Relaxed structures: Pt

In pure Pt, one Pt atom in 27 was replaced by Mg, Si or Mo. All runs used one cell of 27 atoms, in which the atoms and the lattice relaxed.

Mg substituting for Pt in Pt (Fm-3m), 1 in 27, relaxed in r2SCAN:
{"group": "Fm-3m", "cell": {"a": 11.813}, "sites": [["Mg", "4a", 0, 0, 0], ["Pt", "24e", 0, 0, 0.3328], ["Pt", "32f", 0.1667, 0.1667, 0.3333], ["Pt", "48h", 0, 0.165, 0.165]]}

Mg substituting for Pt in Pt (Fm-3m), 1 in 27, relaxed in PBEsol:
{"group": "Fm-3m", "cell": {"a": 11.749}, "sites": [["Mg", "4a", 0, 0, 0], ["Pt", "24e", 0, 0, 0.3327], ["Pt", "32f", 0.1667, 0.1667, 0.3333], ["Pt", "48h", 0, 0.1653, 0.1653]]}

Mg substituting for Pt in Pt (Fm-3m), 1 in 27, relaxed in r2SCAN+SOC:
{"group": "Fm-3m", "cell": {"a": 11.815}, "sites": [["Mg", "4a", 0, 0, 0], ["Pt", "24e", 0, 0, 0.3328], ["Pt", "32f", 0.1667, 0.1667, 0.3333], ["Pt", "48h", 0, 0.1651, 0.1651]]}

Mg substituting for Pt in Pt (Fm-3m), 1 in 27, relaxed in HSE06:
{"group": "Fm-3m", "cell": {"a": 11.776}, "sites": [["Mg", "4a", 0, 0, 0], ["Pt", "24e", 0, 0, 0.3331], ["Pt", "32f", 0.1667, 0.1667, 0.3333], ["Pt", "48h", 0, 0.165, 0.165]]}

Si substituting for Pt in Pt (Fm-3m), 1 in 27, relaxed in r2SCAN:
{"group": "Fm-3m", "cell": {"a": 11.792}, "sites": [["Pt", "24e", 0, 0, 0.3337], ["Pt", "32f", 0.1668, 0.1668, 0.3332], ["Pt", "48h", 0, 0.1638, 0.1638], ["Si", "4a", 0, 0, 0]]}

Si substituting for Pt in Pt (Fm-3m), 1 in 27, relaxed in PBEsol:
{"group": "Fm-3m", "cell": {"a": 11.73}, "sites": [["Pt", "24e", 0, 0, 0.3335], ["Pt", "32f", 0.1668, 0.1668, 0.3332], ["Pt", "48h", 0, 0.1641, 0.1641], ["Si", "4a", 0, 0, 0]]}

Si substituting for Pt in Pt (Fm-3m), 1 in 27, relaxed in r2SCAN+SOC:
{"group": "Fm-3m", "cell": {"a": 11.795}, "sites": [["Pt", "24e", 0, 0, 0.3335], ["Pt", "32f", 0.1668, 0.1668, 0.3332], ["Pt", "48h", 0, 0.164, 0.164], ["Si", "4a", 0, 0, 0]]}

Si substituting for Pt in Pt (Fm-3m), 1 in 27, relaxed in HSE06:
{"group": "Fm-3m", "cell": {"a": 11.753}, "sites": [["Pt", "24e", 0, 0, 0.3339], ["Pt", "32f", 0.1668, 0.1668, 0.3332], ["Pt", "48h", 0, 0.1637, 0.1637], ["Si", "4a", 0, 0, 0]]}

Mo substituting for Pt in Pt (Fm-3m), 1 in 27, relaxed in r2SCAN:
{"group": "Fm-3m", "cell": {"a": 11.818}, "sites": [["Mo", "4a", 0, 0, 0], ["Pt", "24e", 0, 0, 0.3339], ["Pt", "32f", 0.1667, 0.1667, 0.3333], ["Pt", "48h", 0, 0.1641, 0.1641]]}

Mo substituting for Pt in Pt (Fm-3m), 1 in 27, relaxed in PBEsol:
{"group": "Fm-3m", "cell": {"a": 11.752}, "sites": [["Mo", "4a", 0, 0, 0], ["Pt", "24e", 0, 0, 0.3339], ["Pt", "32f", 0.1667, 0.1667, 0.3333], ["Pt", "48h", 0, 0.1643, 0.1643]]}

Mo substituting for Pt in Pt (Fm-3m), 1 in 27, relaxed in r2SCAN+SOC:
{"group": "Fm-3m", "cell": {"a": 11.819}, "sites": [["Mo", "4a", 0, 0, 0], ["Pt", "24e", 0, 0, 0.3338], ["Pt", "32f", 0.1666, 0.1666, 0.3334], ["Pt", "48h", 0, 0.1643, 0.1643]]}

Mo substituting for Pt in Pt (Fm-3m), 1 in 27, relaxed in HSE06:
{"group": "Fm-3m", "cell": {"a": 11.778}, "sites": [["Mo", "4a", 0, 0, 0], ["Pt", "24e", 0, 0, 0.334], ["Pt", "32f", 0.1666, 0.1666, 0.3334], ["Pt", "48h", 0, 0.1639, 0.1639]]}
